Crystal record: HfTiV4Mo2N4 (Pmm2)

HfTiV4Mo2N4 was built from TiV2MoN2 (Imm2; itself made from Ti2N by substitution) by making a 1 + 1 superlattice of Ti and Hf (010) planes ({100} on the underlying tetragonal axes).

Structure relaxed by r2SCAN in the program VASP. Relaxed separately: PBEsol (VASP) and the machine-learned potential PET-OMAD-S.

Computing times, on virtual CPUs of a shared Intel Xeon server
Method | k-points | One run
r2SCAN (VASP) | 7×7×4 | not given
r2SCAN (GPAW) | 7×7×4 | 7.8 min on 8 CPUs
PBEsol (VASP) | 7×7×4 | not given
r2SCAN+rVV10 (VASP) | 7×7×4 | not given
PET-OMAD-S | n/a | under 1 s on 1 CPU
PBEsol+DMFT (w2dynamics) | 8×8×4 | not given
One run is the wall time to compute the 12-atom cell from scratch, at fixed geometry with those k-points, plus any analysis of its bands, orbitals and charges, which differs between methods. DMFT's k-points and times are for primitive cells, which can have fewer atoms, and one run covers its bands and all the iterations of its loop.

The density of states is a broadened average over interpolated bands, and can be 20% or more from the value at the Fermi level itself. The k-mesh alone can make changes of about 3% in the density of states, so its trend here is hardly resolved.

{"space_group": "Pmm2 (No. 25)", "abc_angstrom": [4.182, 4.23, 7.846], "angles": [90, 90, 90], "sites": [["N", "1c", 0.5, 0, 0.2524], ["N", "1b", 0, 0.5, 0.7544], ["N", "1a", 0, 0, 0.9926], ["N", "1d", 0.5, 0.5, 0.4976], ["Hf", "1a", 0, 0, 0.2631], ["Ti", "1d", 0.5, 0.5, 0.7572], ["V", "1c", 0.5, 0, 0.9943], ["V", "1b", 0, 0.5, 0.5059], ["V", "1c", 0.5, 0, 0.5214], ["V", "1b", 0, 0.5, 0.008], ["Mo", "1a", 0, 0, 0.7272], ["Mo", "1d", 0.5, 0.5, 0.2259]]}

Property | Method and value
Formation energy (eV/atom) | r2SCAN gives −0.896, PBEsol gives −0.923, PET-OMAD-S gives −0.934
Volume per atom (Å³) | r2SCAN gives 11.57, PBEsol gives 11.39, PET-OMAD-S gives 11.60
Bulk modulus (GPa) | PET-OMAD-S gives 176
Density of states within 0.4 eV of E_F (states/eV per atom) | r2SCAN gives 0.60, PBEsol gives 0.69

It has no band gap in r2SCAN, and the states at the Fermi level are mainly V d. Dynamical mean-field theory (PBEsol+DMFT in w2dynamics; U = 3.7 eV and J = 0.53 eV on Mo d; U = 4.6 eV and J = 0.57 eV on Ti d; U = 5.8 eV and J = 0.64 eV on V d; a static U of 6 eV on N p) describes the paramagnet at 600 K. Such results depend on U and J, and some true Mott insulators stay metals. The paramagnet is a Fermi liquid. It has a mass enhancement of 1.3 and no large unscreened d moment.

At 0 K, PET-OMAD-S finds no imaginary vibration in a supercell of 48 atoms.